Relaxed structures: CuPN2

In CuPN2, one Cu atom in 10 was replaced by Nb, Hf or Ir. All runs used one cell of 40 atoms, in which the atoms and the lattice relaxed.

Nb substituting for Cu in CuPN2 (I-42d), 1 in 10, spin-polarized, relaxed in r2SCAN:
{"group": "I-4", "cell": {"a": 10.084, "c": 7.684}, "sites": [["Cu", "2b", 0, 0, 0.5], ["Cu", "8g", 0.0986, 0.6986, 0.9976], ["Cu", "8g", 0.1015, 0.2005, 0.2505], ["N", "8g", 0.015, 0.8677, 0.8767], ["N", "8g", 0.0346, 0.3061, 0.6232], ["N", "8g", 0.0685, 0.3848, 0.1264], ["N", "8g", 0.0809, 0.8314, 0.3717], ["N", "8g", 0.2178, 0.2661, 0.876], ["Nb", "2d", 0, 0.5, 0.75], ["P", "2a", 0, 0, 0], ["P", "2c", 0, 0.5, 0.25], ["P", "8g", 0.0999, 0.7006, 0.5002], ["P", "8g", 0.102, 0.1959, 0.7527]]}

Nb substituting for Cu in CuPN2 (I-42d), 1 in 10, spin-polarized, relaxed in PBEsol:
{"group": "I-4", "cell": {"a": 9.976, "c": 7.758}, "sites": [["Cu", "2b", 0, 0, 0.5], ["Cu", "8g", 0.0982, 0.6973, 0.9956], ["Cu", "8g", 0.1014, 0.2006, 0.2501], ["N", "8g", 0.0182, 0.8662, 0.8767], ["N", "8g", 0.0358, 0.309, 0.623], ["N", "8g", 0.0669, 0.3818, 0.1264], ["N", "8g", 0.0783, 0.833, 0.3718], ["N", "8g", 0.2208, 0.2642, 0.8765], ["Nb", "2d", 0, 0.5, 0.75], ["P", "2a", 0, 0, 0], ["P", "2c", 0, 0.5, 0.25], ["P", "8g", 0.1005, 0.7008, 0.4998], ["P", "8g", 0.1019, 0.1961, 0.7532]]}

Nb substituting for Cu in CuPN2 (I-42d), 1 in 10, spin-polarized, relaxed in r2SCAN+rVV10:
{"group": "I-4", "cell": {"a": 10.054, "c": 7.677}, "sites": [["Cu", "2b", 0, 0, 0.5], ["Cu", "8g", 0.0986, 0.6985, 0.9975], ["Cu", "8g", 0.1016, 0.2004, 0.2502], ["N", "8g", 0.0156, 0.8674, 0.8767], ["N", "8g", 0.0351, 0.3064, 0.6228], ["N", "8g", 0.0682, 0.3842, 0.1265], ["N", "8g", 0.0803, 0.8316, 0.3716], ["N", "8g", 0.2183, 0.2659, 0.876], ["Nb", "2d", 0, 0.5, 0.75], ["P", "2a", 0, 0, 0], ["P", "2c", 0, 0.5, 0.25], ["P", "8g", 0.0999, 0.7006, 0.5001], ["P", "8g", 0.102, 0.1959, 0.7528]]}

Nb substituting for Cu in CuPN2 (I-42d), 1 in 10, spin-polarized, relaxed in HSE06:
{"group": "I-4", "cell": {"a": 10.138, "c": 7.626}, "sites": [["Cu", "2b", 0, 0, 0.5], ["Cu", "8g", 0.0985, 0.6994, 0.9994], ["Cu", "8g", 0.1011, 0.2004, 0.2504], ["N", "8g", 0.0136, 0.8684, 0.8767], ["N", "8g", 0.033, 0.3059, 0.6239], ["N", "8g", 0.0693, 0.3866, 0.1262], ["N", "8g", 0.0832, 0.831, 0.3719], ["N", "8g", 0.2158, 0.2672, 0.8758], ["Nb", "2d", 0, 0.5, 0.75], ["P", "2a", 0, 0, 0], ["P", "2c", 0, 0.5, 0.25], ["P", "8g", 0.1, 0.701, 0.4997], ["P", "8g", 0.1014, 0.1967, 0.7527]]}

Hf substituting for Cu in CuPN2 (I-42d), 1 in 10, spin-polarized, relaxed in r2SCAN:
{"group": "I-4", "cell": {"a": 10.058, "c": 7.736}, "sites": [["Cu", "2b", 0, 0, 0.5], ["Cu", "8g", 0.0984, 0.6977, 0.9984], ["Cu", "8g", 0.1011, 0.1991, 0.2528], ["Hf", "2d", 0, 0.5, 0.75], ["N", "8g", 0.0141, 0.8675, 0.8761], ["N", "8g", 0.036, 0.3078, 0.6255], ["N", "8g", 0.0675, 0.3828, 0.1293], ["N", "8g", 0.0805, 0.8295, 0.3746], ["N", "8g", 0.219, 0.2647, 0.8762], ["P", "2a", 0, 0, 0], ["P", "2c", 0, 0.5, 0.25], ["P", "8g", 0.1003, 0.6965, 0.503], ["P", "8g", 0.1043, 0.1937, 0.7517]]}

Hf substituting for Cu in CuPN2 (I-42d), 1 in 10, spin-polarized, relaxed in PBEsol:
{"group": "I-4", "cell": {"a": 9.971, "c": 7.787}, "sites": [["Cu", "2c", 0, 0.5, 0.25], ["Cu", "8g", 0.0986, 0.8038, 0.747], ["Cu", "8g", 0.101, 0.2996, 0.0024], ["Hf", "2b", 0, 0, 0.5], ["N", "8g", 0.0181, 0.6343, 0.627], ["N", "8g", 0.0362, 0.1897, 0.374], ["N", "8g", 0.066, 0.1192, 0.8772], ["N", "8g", 0.0783, 0.6677, 0.123], ["N", "8g", 0.2215, 0.2364, 0.6266], ["P", "2a", 0, 0, 0], ["P", "2d", 0, 0.5, 0.75], ["P", "8g", 0.1009, 0.8012, 0.2509], ["P", "8g", 0.1029, 0.305, 0.5033]]}

Hf substituting for Cu in CuPN2 (I-42d), 1 in 10, spin-polarized, relaxed in r2SCAN+rVV10:
{"group": "I-4", "cell": {"a": 10.027, "c": 7.729}, "sites": [["Cu", "2b", 0, 0, 0.5], ["Cu", "8g", 0.0984, 0.6977, 0.998], ["Cu", "8g", 0.1012, 0.199, 0.2525], ["Hf", "2d", 0, 0.5, 0.75], ["N", "8g", 0.0147, 0.8672, 0.8761], ["N", "8g", 0.0365, 0.308, 0.6252], ["N", "8g", 0.0672, 0.3822, 0.1294], ["N", "8g", 0.0799, 0.8298, 0.3747], ["N", "8g", 0.2195, 0.2644, 0.8763], ["P", "2a", 0, 0, 0], ["P", "2c", 0, 0.5, 0.25], ["P", "8g", 0.1003, 0.6965, 0.503], ["P", "8g", 0.1044, 0.1937, 0.7517]]}

Ir substituting for Cu in CuPN2 (I-42d), 1 in 10, relaxed in r2SCAN:
{"group": "I-4", "cell": {"a": 10.042, "c": 7.668}, "sites": [["Cu", "2a", 0, 0, 0], ["Cu", "8g", 0.097, 0.3057, 0.4953], ["Cu", "8g", 0.1009, 0.7994, 0.7513], ["Ir", "2c", 0, 0.5, 0.25], ["N", "8g", 0.0159, 0.1319, 0.3761], ["N", "8g", 0.0319, 0.6897, 0.131], ["N", "8g", 0.0686, 0.616, 0.6272], ["N", "8g", 0.0819, 0.168, 0.875], ["N", "8g", 0.2176, 0.7358, 0.3771], ["P", "2b", 0, 0, 0.5], ["P", "2d", 0, 0.5, 0.75], ["P", "8g", 0.101, 0.3004, 0.0015], ["P", "8g", 0.1018, 0.8044, 0.2532]]}

Ir substituting for Cu in CuPN2 (I-42d), 1 in 10, relaxed in PBEsol:
{"group": "I-4", "cell": {"a": 9.941, "c": 7.737}, "sites": [["Cu", "2b", 0, 0, 0.5], ["Cu", "8g", 0.0975, 0.6943, 0.9946], ["Cu", "8g", 0.101, 0.2006, 0.2509], ["Ir", "2d", 0, 0.5, 0.75], ["N", "8g", 0.0186, 0.8668, 0.876], ["N", "8g", 0.034, 0.3124, 0.6307], ["N", "8g", 0.0668, 0.3812, 0.1268], ["N", "8g", 0.0789, 0.8328, 0.3751], ["N", "8g", 0.2204, 0.2629, 0.8771], ["P", "2a", 0, 0, 0], ["P", "2c", 0, 0.5, 0.25], ["P", "8g", 0.1009, 0.6991, 0.5019], ["P", "8g", 0.1022, 0.1951, 0.7532]]}

Ir substituting for Cu in CuPN2 (I-42d), 1 in 10, relaxed in r2SCAN+rVV10:
{"group": "I-4", "cell": {"a": 10.012, "c": 7.66}, "sites": [["Cu", "2a", 0, 0, 0], ["Cu", "8g", 0.0972, 0.3057, 0.4953], ["Cu", "8g", 0.101, 0.7994, 0.7511], ["Ir", "2c", 0, 0.5, 0.25], ["N", "8g", 0.0165, 0.1322, 0.3761], ["N", "8g", 0.0323, 0.6895, 0.1309], ["N", "8g", 0.0683, 0.6165, 0.6271], ["N", "8g", 0.0812, 0.1678, 0.875], ["N", "8g", 0.2181, 0.736, 0.3771], ["P", "2b", 0, 0, 0.5], ["P", "2d", 0, 0.5, 0.75], ["P", "8g", 0.1009, 0.3004, 0.0015], ["P", "8g", 0.1018, 0.8046, 0.2532]]}

Ir substituting for Cu in CuPN2 (I-42d), 1 in 10, relaxed in HSE06:
{"group": "I-4", "cell": {"a": 10.093, "c": 7.61}, "sites": [["Cu", "2b", 0, 0, 0.5], ["Cu", "8g", 0.0971, 0.6961, 0.9977], ["Cu", "8g", 0.1004, 0.2005, 0.2511], ["Ir", "2d", 0, 0.5, 0.75], ["N", "8g", 0.0143, 0.869, 0.8758], ["N", "8g", 0.0302, 0.3105, 0.6332], ["N", "8g", 0.0694, 0.3857, 0.1268], ["N", "8g", 0.084, 0.8315, 0.3761], ["N", "8g", 0.2159, 0.265, 0.8767], ["P", "2a", 0, 0, 0], ["P", "2c", 0, 0.5, 0.25], ["P", "8g", 0.1011, 0.6995, 0.5019], ["P", "8g", 0.1015, 0.196, 0.7529]]}
